Relaxed structures: LaAlO3

Biaxial strain was applied to LaAlO3 in the (0001) plane. Positive strain is tensile. The atoms and the rest of the lattice relaxed, so that the only stress is the imposed one.

LaAlO3 (R-3c), -0.8% biaxial strain in the (0001) plane, relaxed in PBE (VASP):
{"group": "R-3c", "cell": {"a": 5.368, "c": 13.235}, "sites": [["Al", "6b", 0, 0, 0], ["La", "6a", 0, 0, 0.25], ["O", "18e", 0, 0.4639, 0.75]]}

LaAlO3 (R-3c), +0.8% biaxial strain in the (0001) plane, relaxed in PBE (VASP):
{"group": "R-3c", "cell": {"a": 5.454, "c": 13.14}, "sites": [["Al", "6b", 0, 0, 0], ["La", "6a", 0, 0, 0.25], ["O", "18e", 0, 0.4579, 0.25]]}

LaAlO3 (R-3c), +1.6% biaxial strain in the (0001) plane, relaxed in PBE (VASP):
{"group": "R-3c", "cell": {"a": 5.497, "c": 13.096}, "sites": [["Al", "6b", 0, 0, 0], ["La", "6a", 0, 0, 0.25], ["O", "18e", 0, 0.4553, 0.25]]}

LaAlO3 (R-3c), +1.6% biaxial strain in the (0001) plane, other dimensions held, relaxed in PBE (VASP):
{"group": "R-3c", "cell": {"a": 5.497, "c": 13.187}, "sites": [["Al", "6b", 0, 0, 0], ["La", "6a", 0, 0, 0.25], ["O", "18e", 0, 0.4551, 0.25]]}
